Relaxed structures: KCrS2

In KCrS2, every K atom was replaced by Na, Cs or Au. Each began in the structure of KCrS2, and the atoms and the lattice relaxed within its symmetry.

KCrS2 (R-3m), spin-polarized, relaxed in PBEsol (our DFT code):
{"group": "R-3m", "cell": {"a": 3.609, "c": 20.876}, "sites": [["Cr", "3a", 0, 0, 0], ["K", "3b", 0, 0, 0.5], ["S", "6c", 0, 0, 0.2746]]}

CsCrS2 (R-3m), spin-polarized, relaxed in PBE (VASP):
{"group": "R-3m", "cell": {"a": 3.748, "c": 22.994}, "sites": [["Cr", "3a", 0, 0, 0], ["Cs", "3b", 0, 0, 0.5], ["S", "6c", 0, 0, 0.2808]]}

AuCrS2 (R-3m), spin-polarized, not the ground state, unstable to distortion according to a learned potential, relaxed in PBEsol (our DFT code):
{"group": "R-3m", "cell": {"a": 3.417, "c": 19.497}, "sites": [["Au", "3b", 0, 0, 0.5], ["Cr", "3a", 0, 0, 0], ["S", "6c", 0, 0, 0.2642]]}

AuCrS2 (R-3m), spin-polarized, not the ground state, unstable to distortion according to a learned potential, relaxed in PBE (VASP):
{"group": "R-3m", "cell": {"a": 3.482, "c": 19.883}, "sites": [["Au", "3b", 0, 0, 0.5], ["Cr", "3a", 0, 0, 0], ["S", "6c", 0, 0, 0.2656]]}
